Orthorhombic SrHfTe3 from first principles

SrHfTe3 was built from BaHfTe3 (Pnma; itself made from BaZrS3 by substitution) by replacing Ba by Sr.

Method
Structure relaxed by PBEsol in the program VASP. Also run on that structure: the hybrid HSE06@PBE (GPAW). Relaxed separately: the machine-learned potential PET-OMat-S.

Computing times, on virtual CPUs of a shared server
Method | k-points | One run
PBEsol (VASP) | 3×2×3 | not given
HSE06@PBE (GPAW) | 2×1×2 | 2 min on 6 CPUs
PET-OMat-S | n/a | under 1 s on 1 CPU
One run is the wall time to compute the 20-atom cell from scratch, at fixed geometry with those k-points, plus any analysis of its bands, orbitals and charges, which differs between methods.

Spin-orbit coupling is left out of the properties listed below, though the crystal holds Te.

Structure
The crystal is orthorhombic (Pnma). Its primitive cell in extended XYZ format, in Å:
20
Lattice="7.9214 0 0 0 10.8045 0 0 0 7.3013" pbc="T T T"
Te 7.842 2.701 4.514
Te 4.04 8.103 0.864
Te 3.882 2.701 6.438
Te 0.079 8.103 2.787
Te 1.447 10.234 6.053
Te 2.514 0.57 2.402
Te 5.407 5.973 4.899
Te 6.475 4.832 1.248
Te 6.475 0.57 1.248
Te 5.407 10.234 4.899
Te 2.514 4.832 2.402
Te 1.447 5.973 6.053
Sr 0.882 2.701 0.347
Sr 3.079 8.103 3.998
Sr 4.843 2.701 3.303
Sr 7.04 8.103 6.954
Hf 0 0 3.651
Hf 3.961 0 0
Hf 3.961 5.402 0
Hf 0 5.402 3.651

Properties
Property | Method and value
Band gap (eV) | PBEsol gives 0.31, HSE06@PBE gives 0.95
Formation energy (eV/atom) | PBEsol gives −1.106, PET-OMat-S gives −1.112
Volume per atom (Å³) | PBEsol gives 31.24, PET-OMat-S gives 32.91
Bulk modulus (GPa) | PET-OMat-S gives 42
Harmonic-mean hole mass (m_e) | PBEsol gives 0.14

In PBEsol the valence edge is mainly Te p; the conduction edge is mainly Hf d.

Stability
At 0 K, PET-OMat-S finds no imaginary vibration in a supercell of 80 atoms.